K2TaBiO6 (Amm2)

This crystal was modelled from K2TaNbO6 (Pmm2; itself made from KNbO3 by substitution) by replacing Nb by Bi.

We optimised the atoms and lattice with plane-wave PBEsol, keeping the symmetry. For comparison we relaxed it with the machine-learned potential MACE-MPA-0 and r2SCAN+D3(BJ)-ATM.

Computing times, on virtual CPUs of a shared Intel Xeon (Granite Rapids) server
Method | k-points | One run
PBEsol | 8×4×8 | 3.9 min on 1 CPU
r2SCAN+D3(BJ)-ATM | 8×4×8 | 64 s on 1 CPU
MACE-MPA-0 | n/a | under 1 s on 1 CPU
One run is the wall time to compute the 10-atom cell from scratch, at fixed geometry with those k-points, plus any analysis of its bands, orbitals and charges, which differs between methods.

A machine-learned potential finds that this structure, once disturbed, distorts and gains at least 12 meV per atom. The density of states is a broadened average over interpolated bands, and can be 20% or more from the value at the Fermi level itself. The orbitals' densities at the program's own Fermi level add up to more than the PBEsol density of states. Two such values in three are over 10% too low, and some by half.

The crystal is orthorhombic (Amm2). Its primitive cell in JSON:
{"lattice_angstrom": [[-4.0946, 0.0, 0.0027], [0.0, 8.1557, 0.0], [0.0028, 0.0, -4.0947]], "species": ["O", "O", "O", "O", "O", "O", "K", "K", "Bi", "Ta"], "fractional": [[0.4909, 0.0, 0.0158], [0.9942, 0.2391, 0.0188], [0.9972, 0.0, 0.5222], [0.4983, 0.5, 0.0132], [0.9942, 0.7609, 0.0188], [0.9998, 0.5, 0.5147], [0.5043, 0.2448, 0.5087], [0.5043, 0.7552, 0.5087], [0.9986, 0.5, 0.0144], [0.018, 0.0, 0.995]]}

Property | PBEsol | MACE-MPA-0 | r2SCAN+D3(BJ)-ATM
Formation energy (eV/atom) | −1.918 | n/a | −2.097
Volume per atom (Å³) | 13.67 | 14.50 | 13.54
Bulk modulus (GPa) | n/a | 85 | n/a
Density of states at E_F (states/eV per atom) | 0.15 | n/a | 0.07

It has no band gap in PBEsol, and the states at the Fermi level are mainly O p.

At 0 K, MACE-MPA-0 finds it unstable, with imaginary vibration in a supercell of 40 atoms (down to 106i cm⁻¹).